Relaxed structures: NbNi2

Biaxial strain was applied to NbNi2 in the (001) plane. Positive strain is tensile. The atoms and the rest of the lattice relaxed, so that the only stress is the imposed one.

NbNi2 (Fd-3m), relaxed in r2SCAN (VASP):
{"group": "Fd-3m", "origin": 2, "cell": {"a": 6.73}, "sites": [["Nb", "8b", 0.125, 0.125, 0.625], ["Ni", "16c", 0, 0, 0]]}

NbNi2 (Fd-3m), -1.6% biaxial strain in the (001) plane, relaxed in r2SCAN (VASP):
{"group": "I4_1/amd", "origin": 2, "cell": {"a": 4.683, "c": 6.851}, "sites": [["Nb", "4a", 0, 0.25, 0.875], ["Ni", "8d", 0, 0, 0.5]]}

NbNi2 (Fd-3m), -1.6% biaxial strain in the (001) plane, relaxed in PBEsol (VASP):
{"group": "I4_1/amd", "origin": 2, "cell": {"a": 4.659, "c": 6.815}, "sites": [["Nb", "4a", 0, 0.25, 0.875], ["Ni", "8d", 0, 0, 0.5]]}

NbNi2 (Fd-3m), -0.8% biaxial strain in the (001) plane, relaxed in r2SCAN (VASP):
{"group": "I4_1/amd", "origin": 2, "cell": {"a": 4.721, "c": 6.79}, "sites": [["Nb", "4a", 0, 0.25, 0.875], ["Ni", "8d", 0, 0, 0.5]]}

NbNi2 (Fd-3m), -0.8% biaxial strain in the (001) plane, relaxed in PBEsol (VASP):
{"group": "I4_1/amd", "origin": 2, "cell": {"a": 4.697, "c": 6.755}, "sites": [["Nb", "4a", 0, 0.25, 0.875], ["Ni", "8d", 0, 0, 0.5]]}

NbNi2 (Fd-3m), +0.8% biaxial strain in the (001) plane, relaxed in r2SCAN (VASP):
{"group": "I4_1/amd", "origin": 2, "cell": {"a": 4.797, "c": 6.672}, "sites": [["Nb", "4a", 0, 0.25, 0.875], ["Ni", "8d", 0, 0, 0.5]]}

NbNi2 (Fd-3m), +0.8% biaxial strain in the (001) plane, relaxed in PBEsol (VASP):
{"group": "I4_1/amd", "origin": 2, "cell": {"a": 4.772, "c": 6.638}, "sites": [["Nb", "4a", 0, 0.25, 0.875], ["Ni", "8d", 0, 0, 0.5]]}

NbNi2 (Fd-3m), +1.6% biaxial strain in the (001) plane, relaxed in r2SCAN (VASP):
{"group": "I4_1/amd", "origin": 2, "cell": {"a": 4.835, "c": 6.616}, "sites": [["Nb", "4a", 0, 0.25, 0.875], ["Ni", "8d", 0, 0, 0.5]]}

NbNi2 (Fd-3m), +1.6% biaxial strain in the (001) plane, relaxed in PBEsol (VASP):
{"group": "I4_1/amd", "origin": 2, "cell": {"a": 4.81, "c": 6.583}, "sites": [["Nb", "4a", 0, 0.25, 0.875], ["Ni", "8d", 0, 0, 0.5]]}

NbNi2 (Fd-3m), +1.6% biaxial strain in the (001) plane, other dimensions held, relaxed in r2SCAN (VASP):
{"group": "I4_1/amd", "origin": 2, "cell": {"a": 4.835, "c": 6.73}, "sites": [["Nb", "4a", 0, 0.25, 0.875], ["Ni", "8d", 0, 0, 0.5]]}

NbNi2 (Fd-3m), +1.6% biaxial strain in the (001) plane, other dimensions held, relaxed in PBEsol (VASP):
{"group": "I4_1/amd", "origin": 2, "cell": {"a": 4.81, "c": 6.695}, "sites": [["Nb", "4a", 0, 0.25, 0.875], ["Ni", "8d", 0, 0, 0.5]]}
